Relaxed structures: InAl3As4

One point defect at a time was put into InAl3As4: Al vacancy (site 3 of 3); As vacancy (site 2 of 4); Al-on-In antisite. The perfect cell has 32 atoms. Its lattice was held, and the atoms relaxed.

InAl3As4 (P3m1), relaxed in r2SCAN-L (VASP):
{"group": "P3m1", "cell": {"a": 4.074, "c": 13.468}, "sites": [["Al", "1a", 0, 0, 0.7507], ["Al", "1c", "2/3", "1/3", 0.5078], ["Al", "1c", "2/3", "1/3", 0.9929], ["As", "1a", 0, 0, 0.4491], ["As", "1a", 0, 0, 0.9338], ["As", "1c", "2/3", "1/3", 0.1744], ["As", "1c", "2/3", "1/3", 0.691], ["In", "1a", 0, 0, 0.2524]]}

A neutral Al vacancy (site 3 of 3) in InAl3As4 (P3m1), 32-atom cell, spin-polarized, relaxed in r2SCAN (VASP):
{"group": "P3m1", "cell": {"a": 8.152, "c": 13.444}, "sites": [["Al", "1a", 0, 0, 0.0078], ["Al", "1a", 0, 0, 0.4931], ["Al", "3d", 0.0038, 0.5019, 0.4901], ["Al", "3d", 0.165, 0.33, 0.2458], ["Al", "3d", 0.5056, 0.0112, 0.0114], ["As", "1a", 0, 0, 0.3092], ["As", "1a", 0, 0, 0.8252], ["As", "1c", "2/3", "1/3", 0.0824], ["As", "1c", "2/3", "1/3", 0.5459], ["As", "3d", 0.0162, 0.5081, 0.3082], ["As", "3d", 0.1665, 0.333, 0.5522], ["As", "3d", 0.167, 0.3339, 0.0633], ["As", "3d", 0.5018, 0.0036, 0.8267], ["In", "1c", "2/3", "1/3", 0.7419], ["In", "3d", 0.1673, 0.3347, 0.748]]}

A neutral Al vacancy (site 3 of 3) in InAl3As4 (P3m1), 32-atom cell, spin-polarized, relaxed in PBEsol (VASP) (doubtful):
{"group": "P3m1", "cell": {"a": 8.154, "c": 13.426}, "sites": [["Al", "1a", 0, 0, 0.0086], ["Al", "1a", 0, 0, 0.4927], ["Al", "3d", 0.0019, 0.5009, 0.4876], ["Al", "3d", 0.167, 0.334, 0.2494], ["Al", "3d", 0.5045, 0.009, 0.0129], ["As", "1a", 0, 0, 0.3087], ["As", "1a", 0, 0, 0.8245], ["As", "1c", "2/3", "1/3", 0.0843], ["As", "1c", "2/3", "1/3", 0.5474], ["As", "3d", 0.1668, 0.3336, 0.0651], ["As", "3d", 0.1671, 0.3342, 0.5509], ["As", "3d", 0.5018, 0.0036, 0.8272], ["As", "3d", 0.5029, 0.0059, 0.3045], ["In", "1c", "2/3", "1/3", 0.7424], ["In", "3d", 0.1677, 0.3354, 0.7471]]}

A neutral As vacancy (site 2 of 4) in InAl3As4 (P3m1), 32-atom cell, spin-polarized, relaxed in r2SCAN (VASP):
{"group": "P3m1", "cell": {"a": 8.152, "c": 13.444}, "sites": [["Al", "1a", 0, 0, 0.0083], ["Al", "1a", 0, 0, 0.4923], ["Al", "1c", "2/3", "1/3", 0.2527], ["Al", "3d", 0.0175, 0.5087, 0.4992], ["Al", "3d", 0.1675, 0.335, 0.2497], ["Al", "3d", 0.5028, 0.0056, 0.0014], ["As", "1a", 0, 0, 0.3084], ["As", "1a", 0, 0, 0.8271], ["As", "1c", "2/3", "1/3", 0.0693], ["As", "3d", 0.1637, 0.3275, 0.5599], ["As", "3d", 0.1684, 0.3367, 0.0644], ["As", "3d", 0.5004, 0.0009, 0.3148], ["As", "3d", 0.516, 0.032, 0.8169], ["In", "1c", "2/3", "1/3", 0.6849], ["In", "3d", 0.1709, 0.3418, 0.7596]]}

A neutral As vacancy (site 2 of 4) in InAl3As4 (P3m1), 32-atom cell, spin-polarized, relaxed in PBEsol (VASP):
{"group": "P3m1", "cell": {"a": 8.154, "c": 13.426}, "sites": [["Al", "1a", 0, 0, 0.009], ["Al", "1a", 0, 0, 0.4923], ["Al", "1c", "2/3", "1/3", 0.2534], ["Al", "3d", 0.0152, 0.5076, 0.5016], ["Al", "3d", 0.168, 0.336, 0.2501], ["Al", "3d", 0.5034, 0.0068, 0.0001], ["As", "1a", 0, 0, 0.3076], ["As", "1a", 0, 0, 0.8272], ["As", "1c", "2/3", "1/3", 0.0695], ["As", "3d", 0.1632, 0.3265, 0.5617], ["As", "3d", 0.1689, 0.3378, 0.0637], ["As", "3d", 0.5006, 0.0012, 0.3161], ["As", "3d", 0.5191, 0.0383, 0.8142], ["In", "1c", "2/3", "1/3", 0.6759], ["In", "3d", 0.1714, 0.3429, 0.7611]]}

A neutral Al-on-In antisite in InAl3As4 (P3m1), 32-atom cell, relaxed in r2SCAN (VASP):
{"group": "P3m1", "cell": {"a": 8.152, "c": 13.444}, "sites": [["Al", "1a", 0, 0, 0.0075], ["Al", "1a", 0, 0, 0.4923], ["Al", "1c", "2/3", "1/3", 0.2495], ["Al", "1c", "2/3", "1/3", 0.7502], ["Al", "3d", 0.1672, 0.3344, 0.2494], ["Al", "3d", 0.501, 0.0019, 0.004], ["Al", "3d", 0.5013, 0.0027, 0.4953], ["As", "1a", 0, 0, 0.308], ["As", "1a", 0, 0, 0.8255], ["As", "1c", "2/3", "1/3", 0.0658], ["As", "1c", "2/3", "1/3", 0.5627], ["As", "3d", 0.1665, 0.333, 0.5514], ["As", "3d", 0.1676, 0.3351, 0.0646], ["As", "3d", 0.5006, 0.0011, 0.3106], ["As", "3d", 0.5075, 0.015, 0.8202], ["In", "3d", 0.1667, 0.3334, 0.748]]}

A neutral Al-on-In antisite in InAl3As4 (P3m1), 32-atom cell, relaxed in PBEsol (VASP):
{"group": "P3m1", "cell": {"a": 8.154, "c": 13.426}, "sites": [["Al", "1a", 0, 0, 0.0077], ["Al", "1a", 0, 0, 0.4927], ["Al", "1c", "2/3", "1/3", 0.2496], ["Al", "1c", "2/3", "1/3", 0.7498], ["Al", "3d", 0.1673, 0.3345, 0.2496], ["Al", "3d", 0.5009, 0.0018, 0.004], ["Al", "3d", 0.5014, 0.0027, 0.4956], ["As", "1a", 0, 0, 0.3079], ["As", "1a", 0, 0, 0.825], ["As", "1c", "2/3", "1/3", 0.0655], ["As", "1c", "2/3", "1/3", 0.5626], ["As", "3d", 0.1665, 0.3331, 0.5517], ["As", "3d", 0.1676, 0.3352, 0.0645], ["As", "3d", 0.5006, 0.0011, 0.3106], ["As", "3d", 0.5072, 0.0145, 0.8198], ["In", "3d", 0.1667, 0.3334, 0.748]]}

A neutral Al-on-In antisite in InAl3As4 (P3m1), 32-atom cell, relaxed in r2SCAN-L (VASP):
{"group": "P3m1", "cell": {"a": 8.149, "c": 13.468}, "sites": [["Al", "1a", 0, 0, 0.2493], ["Al", "1a", 0, 0, 0.75], ["Al", "1b", "1/3", "2/3", 0.007], ["Al", "1b", "1/3", "2/3", 0.4919], ["Al", "3d", 0.3308, 0.1654, 0.495], ["Al", "3d", 0.3317, 0.1659, 0.0046], ["Al", "3d", 0.5005, 0.0009, 0.2492], ["As", "1a", 0, 0, 0.0661], ["As", "1a", 0, 0, 0.5626], ["As", "1b", "1/3", "2/3", 0.308], ["As", "1b", "1/3", "2/3", 0.8257], ["As", "3d", 0.0003, 0.5002, 0.5509], ["As", "3d", 0.3174, 0.1587, 0.821], ["As", "3d", 0.3322, 0.1661, 0.3105], ["As", "3d", 0.5007, 0.0015, 0.0648], ["In", "3d", 0.5003, 0.0006, 0.7478]]}
